Relaxed structures: NbNi8

Films of NbNi8 with (100) faces were cut to different thicknesses. Each has the bulk's composition, and bare surfaces. Indices refer to the conventional cell of the ordered crystal (I4/mmm). On the cubic axes of the simpler crystal in which Ni and Nb aren't told apart, (100) is of the type {110}. The in-plane lattice was held at the bulk's, and all atoms relaxed.

The (100) surface of NbNi8 (I4/mmm), 3.7 Å film, spin-polarized, relaxed in PBEsol:
9
Lattice="7.4869 0 0 0 3.5414 0 0 0 15.5471" pbc="T T F"
Ni 2.451 0 6.573
Ni 5.036 0 6.573
Ni 0 0 6.657
Ni 1.212 1.771 7.774
Nb 3.743 1.771 7.774
Ni 6.274 1.771 7.774
Ni 0 0 8.89
Ni 2.451 0 8.974
Ni 5.036 0 8.974

The (100) surface of NbNi8 (I4/mmm), 3.7 Å film, spin-polarized, relaxed in r2SCAN (doubtful):
9
Lattice="7.5329 0 0 0 3.5419 0 0 0 15.5471" pbc="T T F"
Ni 2.459 0 6.571
Ni 5.074 0 6.571
Ni 0 0 6.654
Ni 1.216 1.771 7.774
Nb 3.766 1.771 7.774
Ni 6.317 1.771 7.774
Ni 0 0 8.893
Ni 2.459 0 8.976
Ni 5.074 0 8.976

The (100) surface of NbNi8 (I4/mmm), 7.5 Å film, spin-polarized, relaxed in PBEsol:
18
Lattice="7.4869 0 0 0 3.5414 0 0 0 19.2906" pbc="T T F"
Ni 2.415 0 6.564
Ni 5.072 0 6.564
Ni 0 0 6.698
Nb 3.743 1.771 7.664
Ni 1.208 1.771 7.812
Ni 6.279 1.771 7.812
Ni 2.476 0 9.025
Ni 5.011 0 9.025
Ni 0 0 9.062
Ni 3.743 1.771 10.229
Ni 1.268 1.771 10.266
Ni 6.219 1.771 10.266
Ni 2.535 0 11.479
Ni 4.952 0 11.479
Nb 0 0 11.626
Ni 3.743 1.771 12.592
Ni 1.329 1.771 12.727
Ni 6.158 1.771 12.727

The (100) surface of NbNi8 (I4/mmm), 7.5 Å film, spin-polarized, relaxed in r2SCAN (doubtful):
18
Lattice="7.5329 0 0 0 3.5419 0 0 0 19.2906" pbc="T T F"
Ni 2.432 0 6.55
Ni 5.1 0 6.55
Ni 0 0 6.673
Nb 3.766 1.771 7.64
Ni 1.207 1.771 7.806
Ni 6.325 1.771 7.806
Ni 2.491 0 9.022
Ni 5.042 0 9.022
Ni 0 0 9.069
Ni 3.766 1.771 10.222
Ni 1.276 1.771 10.269
Ni 6.257 1.771 10.269
Ni 2.559 0 11.485
Ni 4.974 0 11.485
Nb 0 0 11.651
Ni 3.766 1.771 12.617
Ni 1.334 1.771 12.741
Ni 6.199 1.771 12.741

The (100) surface of NbNi8 (I4/mmm), 11.2 Å film, spin-polarized, relaxed in PBEsol:
27
Lattice="7.4869 0 0 0 3.5414 0 0 0 23.034" pbc="T T F"
Ni 2.43 0 6.576
Ni 5.057 0 6.576
Ni 0 0 6.663
Nb 3.743 1.771 7.698
Ni 1.212 1.771 7.786
Ni 6.275 1.771 7.786
Ni 0 0 9.008
Ni 2.483 0 9.052
Ni 5.004 0 9.052
Ni 1.281 1.771 10.253
Ni 3.743 1.771 10.275
Ni 6.206 1.771 10.253
Nb 0 0 11.517
Ni 2.527 0 11.517
Ni 4.96 0 11.517
Ni 1.281 1.771 12.781
Ni 3.743 1.771 12.759
Ni 6.206 1.771 12.781
Ni 0 0 14.026
Ni 2.483 0 13.982
Ni 5.004 0 13.982
Ni 1.212 1.771 15.248
Ni 6.275 1.771 15.248
Nb 3.743 1.771 15.336
Ni 0 0 16.371
Ni 2.43 0 16.458
Ni 5.057 0 16.458

The (100) surface of NbNi8 (I4/mmm), 11.2 Å film, spin-polarized, relaxed in r2SCAN (doubtful):
27
Lattice="7.5329 0 0 0 3.5419 0 0 0 23.034" pbc="T T F"
Ni 2.446 0 6.543
Ni 5.087 0 6.543
Ni 0 0 6.623
Nb 3.766 1.771 7.655
Ni 1.214 1.771 7.766
Ni 6.319 1.771 7.766
Ni 0 0 9.002
Ni 2.5 0 9.034
Ni 5.033 0 9.034
Ni 1.29 1.771 10.243
Ni 6.243 1.771 10.243
Ni 3.766 1.771 10.271
Nb 0 0 11.517
Ni 2.548 0 11.517
Ni 4.985 0 11.517
Ni 1.29 1.771 12.791
Ni 3.766 1.771 12.763
Ni 6.243 1.771 12.791
Ni 0 0 14.032
Ni 2.5 0 14
Ni 5.033 0 14
Ni 1.214 1.771 15.268
Ni 6.319 1.771 15.268
Nb 3.766 1.771 15.379
Ni 0 0 16.411
Ni 2.446 0 16.491
Ni 5.087 0 16.491

The (100) surface of NbNi8 (I4/mmm), 15.0 Å film, spin-polarized, relaxed in PBEsol:
36
Lattice="7.4869 0 0 0 3.5414 0 0 0 26.7775" pbc="T T F"
Ni 2.425 0 6.572
Ni 5.062 0 6.572
Ni 0 0 6.671
Nb 3.743 1.771 7.684
Ni 1.211 1.771 7.794
Ni 6.276 1.771 7.794
Ni 0 0 9.023
Ni 2.481 0 9.043
Ni 5.006 0 9.043
Ni 1.279 1.771 10.264
Ni 3.743 1.771 10.253
Ni 6.208 1.771 10.264
Nb 0 0 11.537
Ni 2.523 0 11.502
Ni 4.964 0 11.502
Ni 3.743 1.771 12.716
Ni 1.273 1.771 12.803
Ni 6.214 1.771 12.803
Ni 2.47 0 13.975
Ni 5.017 0 13.975
Ni 0 0 14.061
Nb 3.743 1.771 15.24
Ni 1.22 1.771 15.276
Ni 6.267 1.771 15.276
Ni 0 0 16.524
Ni 2.464 0 16.513
Ni 5.022 0 16.513
Ni 1.262 1.771 17.734
Ni 6.224 1.771 17.734
Ni 3.743 1.771 17.755
Ni 2.532 0 18.983
Ni 4.955 0 18.983
Nb 0 0 19.093
Ni 3.743 1.771 20.107
Ni 1.319 1.771 20.206
Ni 6.168 1.771 20.206

The (100) surface of NbNi8 (I4/mmm), 15.0 Å film, spin-polarized, relaxed in r2SCAN (doubtful):
36
Lattice="7.5329 0 0 0 3.5419 0 0 0 26.7775" pbc="T T F"
Ni 2.444 0 6.533
Ni 5.089 0 6.533
Ni 0 0 6.622
Nb 3.766 1.771 7.632
Ni 1.213 1.771 7.762
Ni 6.32 1.771 7.762
Ni 0 0 9.005
Ni 2.496 0 9.019
Ni 5.037 0 9.019
Ni 1.284 1.771 10.243
Ni 3.766 1.771 10.237
Ni 6.249 1.771 10.243
Nb 0 0 11.53
Ni 2.543 0 11.486
Ni 4.99 0 11.486
Ni 3.766 1.771 12.708
Ni 1.281 1.771 12.798
Ni 6.251 1.771 12.798
Ni 2.485 0 13.979
Ni 5.048 0 13.979
Ni 0 0 14.069
Nb 3.766 1.771 15.248
Ni 1.223 1.771 15.291
Ni 6.309 1.771 15.291
Ni 0 0 16.54
Ni 2.482 0 16.535
Ni 5.051 0 16.535
Ni 1.27 1.771 17.759
Ni 3.766 1.771 17.772
Ni 6.263 1.771 17.759
Ni 2.554 0 19.015
Ni 4.979 0 19.015
Nb 0 0 19.145
Ni 1.323 1.771 20.244
Ni 3.766 1.771 20.155
Ni 6.21 1.771 20.244
